Crystal record: BaCa4Cd (P4/mmm)

BaCa4Cd was modelled from BaCa4Zn (P4/mmm) by replacing Zn by Cd.

How was it computed?
We optimised the atoms and lattice with plane-wave r2SCAN in our DFT code, keeping the symmetry. For comparison we relaxed it with the hybrid HSE06 (our DFT code), PBEsol (our DFT code) and r2SCAN+D3(BJ)+SOC (our DFT code).

Computing times, on virtual CPUs of a shared AMD EPYC server
Method | k-points | One run
r2SCAN (our DFT code) | 10×10×3 | 56 s on 1 CPU
r2SCAN (VASP) | 10×10×3 | not given
PBEsol (our DFT code) | 10×10×3 | 34 s on 1 CPU
r2SCAN+D3(BJ)+SOC (our DFT code) | 10×10×3 | 84 s on 2 CPUs
MS-B86bl (VASP) | 10×10×3 | not given
HSEsol (our DFT code) | 8×8×3 | 74 s on 6 CPUs
HSE06 (our DFT code) | 8×8×3 | 46 s on 6 CPUs
One run is the wall time to compute the 6-atom cell from scratch, at fixed geometry with those k-points, plus any analysis of its bands, orbitals and charges, which differs between methods.

HSE06 tends to make a metal's bands too wide and its moments too large, so a GGA is often nearer to measurement. The density of states is a broadened average over interpolated bands, and can be 20% or more from the value at the Fermi level itself.

Where are the atoms?
data_BaCa4Cd
_symmetry_space_group_name_H-M 'P4/mmm'
_symmetry_Int_Tables_number 123
_cell_length_a 3.988
_cell_length_b 3.988
_cell_length_c 15.523
_cell_angle_alpha 90
_cell_angle_beta 90
_cell_angle_gamma 90
loop_
_atom_site_label
_atom_site_fract_x
_atom_site_fract_y
_atom_site_fract_z
Ca1 0 0 0.3851
Ca2 0.5 0.5 0.2077
Cd1 0.5 0.5 0.5
Ba1 0 0 0

What is known of its stability?
At 0 K, r2SCAN finds no imaginary vibration at the zone centre.

What does the calculation predict?
Formation energy (eV/atom): r2SCAN gives −0.101, HSE06 gives −0.082, PBEsol gives −0.097, r2SCAN+D3(BJ)+SOC gives −0.099
Volume per atom (Å³): r2SCAN gives 41.15, HSE06 gives 42.00, PBEsol gives 38.55, r2SCAN+D3(BJ)+SOC gives 40.07
Bulk modulus (GPa): HSE06 gives 17, PBEsol gives 19
Density of states at E_F (states/eV per atom): r2SCAN gives 1.08, HSE06 gives 0.93, PBEsol gives 1.15, r2SCAN+D3(BJ)+SOC gives 1.05
Shear modulus (GPa): HSE06 gives 10, PBEsol gives 10
Debye temperature from elasticity (K): HSE06 gives 180, PBEsol gives 184

It has no band gap in r2SCAN. It has none in HSEsol or HSE06 either.